Computed properties of MoNiSiGe (Pmm2)

This crystal was built from MoRuSiGe (Pmm2; itself made from RuSi by substitution) by replacing Ru by Ni.

How was it computed?
We optimised the atoms and lattice with plane-wave PBE in VASP, keeping the symmetry. For comparison we relaxed it with the machine-learned potential PET-OMat-S.

Computing times, on virtual CPUs of a shared server
Method | k-points | One run
PBE (VASP) | 10×7×2 | 2.7 min on 6 CPUs
PET-OMat-S | n/a | under 1 s on 1 CPU
One run is the wall time to compute the 12-atom cell from scratch, at fixed geometry with those k-points, plus any analysis of its bands, orbitals and charges, which differs between methods.

A machine-learned potential finds that this structure, once disturbed, distorts and gains at least 41 meV per atom. The density of states is a broadened average over interpolated bands, and can be 20% or more from the value at the Fermi level itself. The properties listed below are for a state with no moment on Ni.

What does the calculation predict?
Property | PBE | PET-OMat-S
Formation energy (eV/atom) | −0.147 | −0.150
Volume per atom (Å³) | 13.62 | 13.54
Bulk modulus (GPa) | n/a | 167
Density of states within 0.4 eV of E_F (states/eV per atom) | 0.55 | n/a

It has no band gap in PBE, and the states at the Fermi level are mainly Mo d and Ni d.

What is known of its stability?
At 0 K, PET-OMat-S finds it unstable, with imaginary vibration in a supercell of 48 atoms (down to 62i cm⁻¹).

Where are the atoms?
{"space_group": "Pmm2 (No. 25)", "abc_angstrom": [3.221, 3.971, 12.774], "angles": [90, 90, 90], "sites": [["Si", "1d", 0.5, 0.5, 0.351], ["Si", "1c", 0.5, 0, 0.4899], ["Si", "1d", 0.5, 0.5, 0.6696], ["Ge", "1d", 0.5, 0.5, 0.0019], ["Ge", "1c", 0.5, 0, 0.1609], ["Ge", "1c", 0.5, 0, 0.8277], ["Mo", "1a", 0, 0, 0.3217], ["Mo", "1b", 0, 0.5, 0.5151], ["Mo", "1b", 0, 0.5, 0.8321], ["Ni", "1a", 0, 0, 0.0066], ["Ni", "1b", 0, 0.5, 0.153], ["Ni", "1a", 0, 0, 0.6705]]}